Tetragonal Mn2PdAuSb2 from first principles

This crystal was derived from MnRhSb (F-43m) by replacing 50% of the Rh by Au in an ordered pattern, then replacing Rh by Pd.

How was it computed?
GPAW relaxed the cell in PBEsol, with GPAW's PBE PAW data sets, plane waves to 650 eV, Gaussian smearing of 0.1 eV. A copy was also relaxed with the machine-learned potential MACE-MPA-0 and r2SCAN (VASP).

Computing times, on virtual CPUs of a shared Intel Xeon server
Method | k-points | One run
PBEsol (GPAW) | 8×8×6 | 2.8 min on 8 CPUs
r2SCAN (VASP) | 8×8×6 | not given
mBEEF (VASP) | 8×8×6 | not given
HSE06 (VASP) | 8×8×6 | not given
MACE-MPA-0 | n/a | under 1 s on 1 CPU
PBEsol+DMFT (w2dynamics) | 10×10×6 | not given
One run is the wall time to compute the 6-atom cell from scratch, at fixed geometry with those k-points, plus any analysis of its bands, orbitals and charges, which differs between methods. HSE06 (VASP) takes its exact exchange from every second k-point along each axis. DMFT's k-points and times are for primitive cells, which can have fewer atoms, and one run covers its bands and all the iterations of its loop.

The formation energy's elemental references include antiferromagnetic fcc Mn. The spins were started parallel, and another order may lie lower.

What does the calculation predict?
Formation energy (eV/atom): PBEsol gives −0.046, MACE-MPA-0 gives −0.148, r2SCAN gives −0.384
Spin moment per atom (μB): PBEsol gives 1.50, r2SCAN gives 1.51
Volume per atom (Å³): PBEsol gives 20.27, MACE-MPA-0 gives 21.24, r2SCAN gives 20.95
Bulk modulus (GPa): MACE-MPA-0 gives 81

It has no band gap in PBEsol. It has none in HSE06 either. LDA in the program VASP disagrees on the formation energy, giving 0.107 eV/atom. Dynamical mean-field theory (PBEsol+DMFT in w2dynamics; U = 6 eV and J = 0.76 eV on Mn d; U = 5.1 eV and J = 0.7 eV on Pd d; a static U of 2 eV on Sb p) describes the paramagnet at 600 K. Such results depend on U and J, and some true Mott insulators stay metals. The paramagnet is a bad metal, in which d electrons of Mn scatter too strongly to form quasiparticles, so it has no mass enhancement. It has unscreened d moments of up to 4.0 μB.

What is known of its stability?
At 0 K, MACE-MPA-0 finds no imaginary vibration in a supercell of 48 atoms.

Where are the atoms?
The crystal is tetragonal (P-4m2). Its primitive cell in JSON:
{"lattice_angstrom": [[-3.1112, 0.0, 3.1112], [3.1112, 0.0, 3.1112], [0.0, 6.283, 0.0]], "species": ["Mn", "Mn", "Au", "Pd", "Sb", "Sb"], "fractional": [[0.0, 0.0, 0.0069], [0.5, 0.5, 0.4931], [0.0, 0.5, 0.75], [0.5, 0.0, 0.25], [0.0, 0.0, 0.4881], [0.5, 0.5, 0.0119]]}